Relaxed structures: CuAl2O4

In CuAl2O4, one O atom in 16 was replaced by P or Cl. All runs used one cell of 28 atoms, in which the atoms and the lattice relaxed.

P substituting for O in CuAl2O4 (Fd-3m), 1 in 16, spin-polarized, relaxed in PBEsol:
28
Lattice="3.9447 -0.1078 4.1634 3.9646 0.0921 -4.1854 -0.011 8.3025 -0.2031" pbc="T T T"
O 5.039 3.026 -3.087
Al 3.007 7.268 -3.066
O 2.883 5.359 -3.009
Cu 5.534 5.935 -2.519
O 5.014 1.281 -1.325
Al 4.952 3.155 -1.151
O 2.963 7.156 -1.244
Al 2.946 5.169 -1.117
Al 1.152 7.312 -1.145
P 6.316 7.338 -1.139
O 3.032 3.26 -1.022
O 4.838 5.038 -0.988
O 0.919 0.882 -0.945
Cu 4.463 0.008 -0.004
Cu 0.076 4.228 -0.032
O 0.845 7.38 0.674
O 6.977 0.798 0.765
O 4.876 3.237 0.773
O 3.048 4.996 0.772
Al 2.979 3.073 0.894
Al 1.011 1.046 0.955
O 2.954 1.163 1.026
Al 4.926 5.131 0.974
O 4.948 7.059 1.171
Cu 5.934 2.024 1.941
Al 3.067 1.176 2.92
O 2.908 2.985 2.864
O 5.005 5.296 2.893

P substituting for O in CuAl2O4 (Fd-3m), 1 in 16, spin-polarized, relaxed in r2SCAN:
28
Lattice="3.927 -0.1012 4.1744 3.9417 0.0944 -4.1914 -0.0015 8.3225 -0.1988" pbc="T T T"
O 4.998 3.038 -3.086
Al 3.001 7.278 -3.069
O 2.889 5.373 -3.001
Cu 5.519 5.975 -2.488
O 4.973 1.302 -1.332
O 2.955 7.168 -1.25
Al 4.924 3.165 -1.147
Al 2.937 5.187 -1.107
Al 1.155 7.331 -1.142
P 6.317 7.376 -1.127
O 3.007 3.285 -1.007
O 4.824 5.042 -0.978
O 0.915 0.883 -0.942
Cu 4.455 0.014 -0.004
Cu 0.065 4.219 -0.047
O 0.857 7.405 0.677
O 6.931 0.8 0.77
O 4.863 3.253 0.777
O 3.037 5.008 0.78
Al 2.964 3.087 0.898
Al 0.997 1.053 0.954
O 2.935 1.182 1.024
Al 4.909 5.148 0.987
O 4.937 7.078 1.186
Cu 5.915 2.042 1.962
Al 3.05 1.173 2.905
O 2.899 2.978 2.857
O 4.985 5.32 2.904

Cl substituting for O in CuAl2O4 (Fd-3m), 1 in 16, spin-polarized, relaxed in PBEsol:
28
Lattice="4.0275 -0.1061 4.0275 4.1464 0 -4.1464 -0.1062 8.1889 -0.1062" pbc="T T T"
O 3.243 0.887 -3.263
O 2.923 5.271 -3.005
Al 3.051 7.195 -3.016
O 5.269 1.146 -1.227
O 1.141 5.271 -1.223
O 2.985 7.077 -1.161
Al 5.067 3.025 -1.125
Al 3.018 5.027 -1.129
Al 1.13 7.195 -1.095
O 3.118 3.091 -1.029
O 4.89 4.897 -1.019
O 0.883 0.887 -0.903
Cu 0.044 4.211 0.044
Cu 4.243 0.092 0.096
O 3.127 4.897 0.744
O 0.731 7.28 0.731
O 4.934 3.139 0.787
Al 3.022 3.025 0.92
Al 5.037 5.054 0.89
Al 1.013 1.017 1.013
O 5.189 6.977 1.043
O 2.92 1.146 1.123
O 1.103 2.916 1.103
Cu 1.518 5.645 1.518
Cu 6 1.881 1.853
Cl 2.785 6.972 2.785
O 2.908 2.997 2.908
Al 3.042 1.163 3.042

Cl substituting for O in CuAl2O4 (Fd-3m), 1 in 16, spin-polarized, relaxed in r2SCAN:
28
Lattice="4.0245 -0.0992 4.0245 4.1563 0 -4.1563 -0.0993 8.1764 -0.0993" pbc="T T T"
O 3.263 0.889 -3.263
O 2.912 5.272 -3.014
Al 3.061 7.187 -3.024
O 5.296 1.141 -1.224
O 1.142 5.272 -1.245
O 2.971 7.058 -1.185
Al 5.091 3.021 -1.125
Al 3.016 5.037 -1.141
Al 1.132 7.187 -1.095
O 3.124 3.081 -1.032
O 4.884 4.882 -1.03
O 0.894 0.889 -0.893
Cu 0.047 4.209 0.047
Cu 4.249 0.094 0.093
O 3.126 4.882 0.727
O 0.73 7.271 0.73
O 4.935 3.137 0.779
Al 3.031 3.021 0.935
Al 5.034 5.046 0.877
Al 1.022 1.006 1.022
O 5.183 7.001 1.026
O 2.932 1.141 1.14
O 1.118 2.899 1.118
Cu 1.502 5.621 1.502
Cu 6.041 1.915 1.885
Cl 2.788 6.965 2.788
O 2.917 2.997 2.917
Al 3.052 1.17 3.052

Cl substituting for O in CuAl2O4 (Fd-3m), 1 in 16, spin-polarized, relaxed in HSE06:
28
Lattice="4.0293 -0.1169 4.0293 4.1499 0 -4.1499 -0.1173 8.1904 -0.1173" pbc="T T T"
Al 3.036 7.198 -3.054
O 2.913 5.293 -2.989
O 5.268 1.132 -1.224
O 1.161 5.293 -1.237
O 2.965 7.127 -1.185
Al 5.098 3.023 -1.122
Al 3.023 5.012 -1.127
Al 1.096 7.198 -1.114
O 3.128 3.079 -1.022
O 4.882 4.876 -1.012
Cu 4.165 0.009 0.015
Cu 0.044 4.218 0.044
O 3.138 4.876 0.732
O 0.703 7.305 0.703
O 7.263 0.783 0.762
O 4.942 3.115 0.792
Al 3.028 3.023 0.948
Al 5.036 5.044 0.886
Al 1.009 1.019 1.009
O 5.183 6.986 1.033
O 2.926 1.132 1.118
O 1.119 2.895 1.119
Cu 1.468 5.613 1.468
Cu 6.068 1.936 1.918
Cl 2.769 6.966 2.769
O 2.918 2.971 2.918
Al 3.038 1.146 3.038
O 4.912 0.783 3.113
